Relaxed structures: TaGa2O4

In TaGa2O4, every Ga atom was replaced by Al or In. Each began in the structure of TaGa2O4, and the atoms and the lattice relaxed within its symmetry.

TaAl2O4 (Imma), unstable to distortion according to a learned potential, relaxed in PBEsol (VASP):
{"group": "Imma", "cell": {"a": 5.483, "b": 6.079, "c": 8.544}, "sites": [["Al", "4a", 0, 0, 0], ["Al", "4e", 0, 0.25, 0.6346], ["O", "8h", 0, 0.0253, 0.7717], ["O", "8i", 0.2346, 0.25, 0.9945], ["Ta", "4c", 0.25, 0.25, 0.25]]}

TaIn2O4 (Imma), unstable to distortion according to a learned potential, relaxed in PBEsol (VASP):
{"group": "Imma", "cell": {"a": 6.107, "b": 7.553, "c": 9.471}, "sites": [["In", "4a", 0, 0, 0], ["In", "4e", 0, 0.25, 0.359], ["O", "8h", 0, 0.0753, 0.7502], ["O", "8i", 0.2326, 0.25, 0.9603], ["Ta", "4d", 0.25, 0.25, 0.75]]}

TaAl2O4 (Imma), held on the lattice of TaGa2O4, relaxed in r2SCAN (VASP):
{"group": "Imma", "cell": {"a": 6.068, "b": 7.18, "c": 9.013}, "sites": [["Al", "4a", 0, 0, 0], ["Al", "4e", 0, 0.25, 0.4847], ["O", "8h", 0, 0.0552, 0.8066], ["O", "8i", 0.2085, 0.25, 0.0019], ["Ta", "4d", 0.25, 0.25, 0.75]]}

TaAl2O4 (Imma), held on the lattice of TaGa2O4, relaxed in PBEsol (VASP):
{"group": "Imma", "cell": {"a": 6.047, "b": 7.083, "c": 9.004}, "sites": [["Al", "4a", 0, 0, 0], ["Al", "4e", 0, 0.25, 0.4803], ["O", "8h", 0, 0.0518, 0.8029], ["O", "8i", 0.2063, 0.25, 0.9977], ["Ta", "4d", 0.25, 0.25, 0.75]]}
